Crystal record: Ba2BiO3F (P4/nmm)

Ba2BiO3F was derived from Ba2InO3F (P4/nmm) by replacing In by Bi.

Structure relaxed by HSE06 in the program VASP. Also run on that structure: LAK (VASP). Relaxed separately: r2SCAN (VASP) and the machine-learned potential SevenNet-l3i5.

Computing times, on virtual CPUs of a shared Intel Xeon server
Method | k-points | One run
HSE06 (VASP) | 3×3×1 | 4.7 min on 8 CPUs
r2SCAN (VASP) | 6×6×2 | 3.5 min on 8 CPUs
LAK (VASP) | 6×6×2 | 19 min on 2 CPUs
rMGGAC (VASP) | 6×6×2 | 12 min on 8 CPUs
PBE0 (VASP) | 4×4×1 | 2.8 min on 16 CPUs
SevenNet-l3i5 | n/a | under 1 s on 1 CPU
One run is the wall time to compute the 14-atom cell from scratch, at fixed geometry with those k-points, plus any analysis of its bands, orbitals and charges, which differs between methods. Semilocal runs correct the energies, forces and stresses of HSE06 (VASP) for a coarse k-mesh, and a single run's time leaves them out.

A machine-learned potential finds that this structure, once disturbed, distorts and gains at least 68 meV per atom. Spin-orbit coupling is left out of the properties listed below, though the crystal holds Bi. The HSE06 k-mesh is coarse, which can put its gap about 0.1 eV off.

Property | Method and value
Band gap (eV) | HSE06 gives 1.89, r2SCAN gives 1.44, LAK gives 1.26
Formation energy (eV/atom) | HSE06 gives −2.383, r2SCAN gives −2.554, SevenNet-l3i5 gives −2.346
Volume per atom (Å³) | HSE06 gives 20.21, r2SCAN gives 20.26, SevenNet-l3i5 gives 20.97
Harmonic-mean electron mass (m_e) | r2SCAN gives 0.645
Harmonic-mean hole mass (m_e) | r2SCAN gives 0.27

In HSE06 the gap is direct. PBE0 typically makes a semiconductor's gap 0.5 eV too wide. The hybrid PBE0 in the program VASP disagrees on the band gap, giving 2.58 eV.

At 0 K, SevenNet-l3i5 finds it unstable, with imaginary vibration at the zone centre (down to 79i cm⁻¹).

Tetragonal, P4/nmm (No. 129, origin choice 1), with a = 4.562 Å, c = 13.594 Å
O 2c (0, 1/2, 0.0792), 4f (0, 0, 0.2401)
F 2c (0, 1/2, 0.4497)
Bi 2c (0, 1/2, 0.2346)
Ba 2c (1/2, 0, 0.1027), 2c (1/2, 0, 0.3689)

Bi has 5 O at 2.11 to 2.28 Å.